Relaxed structures: MnCo3

Films of MnCo3 with (0001) faces were cut to different thicknesses. Each has the bulk's composition, and bare surfaces. The in-plane lattice was held at the bulk's, and all atoms relaxed.

MnCo3 (R-3m), spin-polarized, relaxed in PBEsol (doubtful):
{"group": "R-3m", "cell": {"a": 4.896, "c": 17.771}, "sites": [["Co", "9e", 0, 0.5, 0], ["Co", "18h", 0.0027, 0.5014, 0.2221], ["Mn", "3a", 0, 0, 0], ["Mn", "6c", 0, 0, 0.2207]]}

The (0001) surface of MnCo3 (R-3m), 3.9 Å film, spin-polarized, relaxed in PBEsol:
8
Lattice="4.8965 0 0 -2.4483 4.2405 0 0 0 14.9704" pbc="T T F"
Mn 2.448 1.414 6.141
Co 0 1.403 6.554
Co -1.233 3.539 6.554
Co 1.233 3.539 6.554
Co 2.448 0.01 8.416
Co 1.233 2.115 8.416
Co 3.663 2.115 8.416
Mn 0 0 8.829

The (0001) surface of MnCo3 (R-3m), 9.9 Å film, spin-polarized, relaxed in PBEsol:
20
Lattice="4.8965 0 0 -2.4483 4.2405 0 0 0 20.8941" pbc="T T F"
Co 0 1.427 6.53
Co -1.212 3.527 6.53
Co 1.212 3.527 6.53
Mn 2.448 1.414 6.559
Mn 0 0 8.457
Co 2.448 0.001 8.497
Co 1.225 2.12 8.497
Co 3.671 2.12 8.497
Co 0 1.414 10.447
Mn 2.448 1.414 10.447
Co -1.224 3.534 10.447
Co 1.224 3.534 10.447
Co 1.225 0.707 12.397
Co 3.671 0.707 12.397
Mn 0 2.827 12.437
Co 2.448 2.826 12.397
Mn 2.448 1.414 14.335
Co 0 1.4 14.364
Co -1.236 3.54 14.364
Co 1.236 3.54 14.364

The (0001) surface of MnCo3 (R-3m), 15.8 Å film, spin-polarized, relaxed in PBEsol (doubtful):
32
Lattice="4.8965 0 0 -2.4483 4.2405 0 0 0 26.8178" pbc="T T F"
Co 0 1.426 6.525
Co -1.213 3.528 6.525
Co 1.213 3.528 6.525
Mn 2.448 1.414 6.561
Mn 0 0 8.464
Co -1.216 2.125 8.495
Co 1.216 2.125 8.495
Co 0 4.231 8.495
Mn 2.448 1.414 10.443
Co 0 1.408 10.462
Co -1.229 3.537 10.462
Co 1.229 3.537 10.462
Co 1.212 0.7 12.422
Co 3.684 0.7 12.422
Co 2.448 2.841 12.422
Mn 0 2.827 12.455
Co 0 1.4 14.395
Mn 2.448 1.414 14.363
Co -1.236 3.541 14.395
Co 1.236 3.541 14.395
Co 1.219 0.704 16.356
Co 3.677 0.704 16.356
Mn 0 2.827 16.375
Co 2.448 2.833 16.356
Co 2.448 0.009 18.322
Co 1.232 2.116 18.322
Co 3.664 2.116 18.322
Mn 0 0 18.354
Co 1.235 0.713 20.292
Co 3.662 0.713 20.292
Mn 0 2.827 20.257
Co 2.448 2.815 20.292
